Relaxed structures: RbN3

In RbN3, a fraction x of the N atoms was replaced by P. Every composition used one cell of 8 atoms with 6 of these sites, and the atoms and the lattice relaxed.

RbN3 (I4/mcm), relaxed in r2SCAN+D3(BJ) (our DFT code):
{"group": "I4/mcm", "cell": {"a": 6.278, "c": 7.389}, "sites": [["N", "4d", 0, 0.5, 0], ["N", "8h", 0.1325, 0.3675, 0], ["Rb", "4a", 0, 0, 0.25]]}

RbN3 (I4/mcm), relaxed in OFR2 (VASP):
{"group": "I4/mcm", "cell": {"a": 6.244, "c": 7.413}, "sites": [["N", "4d", 0, 0.5, 0], ["N", "8h", 0.1356, 0.3644, 0], ["Rb", "4a", 0, 0, 0.25]]}

Rb2PN5 (Fmmm), relaxed in PBEsol (our DFT code):
{"group": "Fmmm", "cell": {"a": 7.464, "b": 8.783, "c": 9.576}, "sites": [["N", "4b", 0, 0, 0.5], ["N", "8h", 0, 0.1347, 0.5], ["N", "8i", 0, 0, 0.1586], ["P", "4a", 0, 0, 0], ["Rb", "8f", 0.25, 0.25, 0.25]]}

Rb2PN5 (Fmmm), relaxed in r2SCAN+D3(BJ) (our DFT code):
{"group": "Fmmm", "cell": {"a": 7.341, "b": 8.885, "c": 9.561}, "sites": [["N", "4b", 0, 0, 0.5], ["N", "8h", 0, 0.1325, 0.5], ["N", "8i", 0, 0, 0.1577], ["P", "4a", 0, 0, 0], ["Rb", "8f", 0.25, 0.25, 0.25]]}

Rb2P3N3 (Fmmm), unstable to distortion according to a learned potential, relaxed in PBEsol (our DFT code):
{"group": "Fmmm", "cell": {"a": 7.464, "b": 9.226, "c": 11.05}, "sites": [["N", "4b", 0, 0, 0.5], ["N", "8i", 0, 0, 0.138], ["P", "4a", 0, 0, 0], ["P", "8h", 0, 0.1711, 0.5], ["Rb", "8f", 0.25, 0.25, 0.25]]}

Rb2P3N3 (Fmmm), unstable to distortion according to a learned potential, relaxed in r2SCAN+D3(BJ) (our DFT code):
{"group": "Fmmm", "cell": {"a": 7.461, "b": 9.431, "c": 11.062}, "sites": [["N", "4b", 0, 0, 0.5], ["N", "8i", 0, 0, 0.1369], ["P", "4a", 0, 0, 0], ["P", "8h", 0, 0.1664, 0.5], ["Rb", "8f", 0.25, 0.25, 0.25]]}

Rb2P3N3 (Fmmm), unstable to distortion according to a learned potential, relaxed in OFR2 (VASP):
{"group": "Fmmm", "cell": {"a": 7.522, "b": 9.372, "c": 10.935}, "sites": [["N", "4b", 0, 0, 0.5], ["N", "8i", 0, 0, 0.14], ["P", "4a", 0, 0, 0], ["P", "8h", 0, 0.1682, 0.5], ["Rb", "8f", 0.25, 0.25, 0.25]]}

Rb2P5N (Fmmm), relaxed in PBEsol (our DFT code):
{"group": "Fmmm", "cell": {"a": 9.213, "b": 10.234, "c": 10.3}, "sites": [["N", "4a", 0, 0, 0], ["P", "4b", 0, 0, 0.5], ["P", "8h", 0, 0.1924, 0.5], ["P", "8i", 0, 0, 0.1532], ["Rb", "8f", 0.25, 0.25, 0.25]]}

Rb2P5N (Fmmm), relaxed in r2SCAN+D3(BJ) (our DFT code):
{"group": "Fmmm", "cell": {"a": 8.816, "b": 10.521, "c": 10.627}, "sites": [["N", "4a", 0, 0, 0], ["P", "4b", 0, 0, 0.5], ["P", "8h", 0, 0.1855, 0.5], ["P", "8i", 0, 0, 0.1477], ["Rb", "8f", 0.25, 0.25, 0.25]]}

RbP3 (I4/mcm), relaxed in r2SCAN (our DFT code):
{"group": "I4/mcm", "cell": {"a": 7.847, "c": 8.845}, "sites": [["P", "4d", 0, 0.5, 0], ["P", "8h", 0.1757, 0.3243, 0], ["Rb", "4a", 0, 0, 0.25]]}

RbP3 (I4/mcm), relaxed in PBEsol (our DFT code):
{"group": "I4/mcm", "cell": {"a": 7.573, "c": 8.909}, "sites": [["P", "4d", 0, 0.5, 0], ["P", "8h", 0.1835, 0.3165, 0], ["Rb", "4a", 0, 0, 0.25]]}

RbP3 (I4/mcm), relaxed in r2SCAN+D3(BJ) (our DFT code):
{"group": "I4/mcm", "cell": {"a": 7.787, "c": 8.54}, "sites": [["P", "4d", 0, 0.5, 0], ["P", "8h", 0.1769, 0.3231, 0], ["Rb", "4a", 0, 0, 0.25]]}

RbP3 (I4/mcm), relaxed in OFR2 (VASP):
{"group": "I4/mcm", "cell": {"a": 7.695, "c": 8.656}, "sites": [["P", "4d", 0, 0.5, 0], ["P", "8h", 0.1799, 0.3201, 0], ["Rb", "4a", 0, 0, 0.25]]}
